Trigonal LuZnPTe from first principles

LuZnPTe was derived from YZnPS (R-3m) by replacing S by Te, then replacing Y by Lu.

Method
Structure relaxed by r2SCAN+D3(BJ) in the program VASP. Also run on that structure: the hybrid HSE06+D3(BJ) (VASP). Relaxed separately: rev-vdW-DF2 (VASP).

Computing times, on virtual CPUs of a shared Intel Xeon server
Method | k-points | One run
r2SCAN+D3(BJ) (VASP) | 11×11×11 | 4.7 min on 16 CPUs
rev-vdW-DF2 (VASP) | 11×11×11 | 2.6 min on 12 CPUs
SCAN+rVV10 (VASP) | 11×11×11 | 8.1 min on 12 CPUs
HSE06+D3(BJ) (VASP) | 4×4×4 | 27 min on 16 CPUs
One run is the wall time to compute the 8-atom cell from scratch, at fixed geometry with those k-points, plus any analysis of its bands, orbitals and charges, which differs between methods. Semilocal runs correct the energies, forces and stresses of HSE06+D3(BJ) (VASP) for a coarse k-mesh, and a single run's time leaves them out.

Spin-orbit coupling is left out of the properties listed below, though the crystal holds Te. The formation energy's elemental references include orthorhombic P. The HSE06+D3(BJ) k-mesh is coarse, which can put its gap about 0.05 eV off. The density of states is a broadened average over interpolated bands, and can be 20% or more from the value at the Fermi level itself.

Structure
The crystal is trigonal (R-3m). Its primitive cell in POSCAR format:
LuZnPTe
1.0
-2.0261 3.5093 0
2.0261 3.5093 0
-2.0261 -1.1698 -13.5506
P Te Zn Lu
2 2 2 2
Direct
0.3725 0.2551 0.8826
0.6275 0.7449 0.1174
0.209 0.582 0.373
0.791 0.418 0.627
0.3113 0.3774 0.0661
0.6887 0.6226 0.9339
0.0828 0.8345 0.7517
0.9172 0.1655 0.2483

Properties
Band gap (eV): r2SCAN+D3(BJ) gives 0.19, HSE06+D3(BJ) gives 0.49, rev-vdW-DF2 gives 0.00
Formation energy (eV/atom): r2SCAN+D3(BJ) gives −0.974, rev-vdW-DF2 gives −0.812
Volume per atom (Å³): r2SCAN+D3(BJ) gives 24.09, rev-vdW-DF2 gives 24.18
Density of states at E_F (states/eV per atom): rev-vdW-DF2 gives 0.10